Cu2ZnHfSe4 (I-4)

The starting structure is that of Cu2ZnSnS4 (I-4), with S replaced by Se and Sn replaced by Hf.

Method
Structure relaxed by PBEsol in the program VASP. Relaxed separately: the machine-learned potential MACE-MPA-0.

Computing times, on virtual CPUs of a shared server
Method | k-points | One run
PBEsol (VASP) | 6×6×6 | 5.5 min on 1 CPU
MACE-MPA-0 | n/a | under 1 s on 1 CPU
One run is the wall time to compute the 8-atom cell from scratch, at fixed geometry with those k-points, plus any analysis of its bands, orbitals and charges, which differs between methods.

Structure
{"space_group": "I-4 (No. 82)", "abc_angstrom": [5.623, 5.623, 11.341], "angles": [90, 90, 90], "sites": [["Cu", "2a", 0, 0, 0], ["Cu", "2c", 0, 0.5, 0.25], ["Zn", "2d", 0.5, 0, 0.25], ["Se", "8g", 0.256, 0.263, 0.3719], ["Hf", "2b", 0, 0, 0.5]]}

Hf has 4 Se at 2.52 Å; Zn has 4 Se at 2.45 Å; Cu has 4 Se at 2.40 Å.

Stability
At 0 K, MACE-MPA-0 finds no imaginary vibration in a supercell of 64 atoms.

Properties
Property | PBEsol | MACE-MPA-0
Band gap (eV) | 1.02 | n/a
Formation energy (eV/atom) | −0.579 | −0.611
Volume per atom (Å³) | 22.41 | 23.68
Bulk modulus (GPa) | n/a | 57
Harmonic-mean electron mass (m_e) | 0.522 | n/a
Harmonic-mean hole mass (m_e) | 0.65 | n/a

In PBEsol the gap is indirect; the valence edge is mainly Cu d and Se p; the conduction edge is mainly Hf d.